EuCu9Si4 (I4/mcm)

The starting structure is that of SrCu9Si4 (I4/mcm), with Sr replaced by Eu.

Method
VASP relaxed the atoms and the lattice in PBE+U, with PBE PAW potentials (Si, Cu, Eu), a 520 eV cutoff, Gaussian smearing of 0.1 eV, U = 6 eV on Eu f and 5×5×5 k-points along the computed cell's own vectors. The spins are collinear and spin–orbit coupling is left out, so no moment has an orbital part. An atom's moment is the part within a sphere round it, so the atoms' moments needn't add up to the cell's. In a test, a search of spin orders like the one below ended with antiparallel spins for three in four known antiferromagnets, and with parallel ones for seven in eight ferromagnets.

Computing times, on virtual CPUs of a shared Intel Xeon server
Method | k-points | Work | Runs | Total CPU time
PBE+U (VASP) | 5×5×5 | 1 cell of 28 atoms, relaxed | 3 | 30 h
A total includes any relaxation, mostly from another method's geometry, and further runs for band edges, spin states, other properties or references, whose cells and meshes can differ.

The PBE+U formation energy is against the pure elements, each relaxed by the same method, and has no fitted corrections. In a test on known compounds, such values lay typically 0.05 eV per atom from measured enthalpies, and over 0.18 in one case of ten. It doesn't show whether the crystal is stable against other compounds.

Results
Property | Method and value
Net spin moment of the 28-atom cell | PBE+U gives 14.13 μB
Formation energy | PBE+U gives −0.227 eV/atom
Volume | PBE+U gives 13.85 Å³ per atom

In PBE+U the state given has parallel spins, and no gap or one of under 0.1 eV. Its spins started with sizes of 7 μB on Eu. The crystal was first relaxed from a start with parallel spins, and one other pattern of signs was then tried at that geometry. The first state is the one given. The other had antiparallel spins that cancel, and lay within 1 meV per atom of Eu of it, above or below. So small a difference leaves the true order open. The relaxation kept the symmetry of the atoms and their starting spins. Any distortions of under 0.02 Å were then averaged out.

Structure
The crystal is tetragonal (I4/mcm). Its 28-atom cell in JSON:
{"lattice_angstrom": [[-4.0801, 4.0801, 5.8237], [4.0801, -4.0801, 5.8237], [4.0801, 4.0801, -5.8237]], "species": ["Si", "Si", "Si", "Si", "Si", "Si", "Si", "Si", "Cu", "Cu", "Cu", "Cu", "Cu", "Cu", "Cu", "Cu", "Cu", "Cu", "Cu", "Cu", "Cu", "Cu", "Cu", "Cu", "Cu", "Cu", "Eu", "Eu"], "fractional": [[0.7925, 0.2925, 0.8515], [0.559, 0.059, 0.8515], [0.059, 0.2075, 0.5], [0.2925, 0.441, 0.5], [0.941, 0.7925, 0.5], [0.441, 0.941, 0.1485], [0.2075, 0.7075, 0.1485], [0.7075, 0.559, 0.5], [0.9358, 0.2032, 0.139], [0.2032, 0.0642, 0.2673], [0.7968, 0.9358, 0.7327], [0.4358, 0.2968, 0.7327], [0.0642, 0.7968, 0.861], [0.8069, 0.0586, 0.5], [0.5586, 0.3069, 0.5], [0.1931, 0.9414, 0.5], [0.4414, 0.6931, 0.5], [0.9414, 0.4414, 0.7483], [0.6931, 0.1931, 0.2517], [0.0586, 0.5586, 0.2517], [0.7032, 0.4358, 0.139], [0.5642, 0.7032, 0.2673], [0.5, 0.0, 0.5], [0.0, 0.5, 0.5], [0.3069, 0.8069, 0.7483], [0.2968, 0.5642, 0.861], [0.25, 0.25, 0.0], [0.75, 0.75, 0.0]]}

Spin moments in μB, in the same order of atoms:
PBE+U: 0.00 0.00 0.00 0.00 0.00 0.00 0.00 0.00 0.00 0.00 0.00 0.00 0.00 0.00 0.00 0.00 0.00 0.00 0.00 0.00 0.00 0.00 0.00 0.00 0.00 0.00 6.70 6.70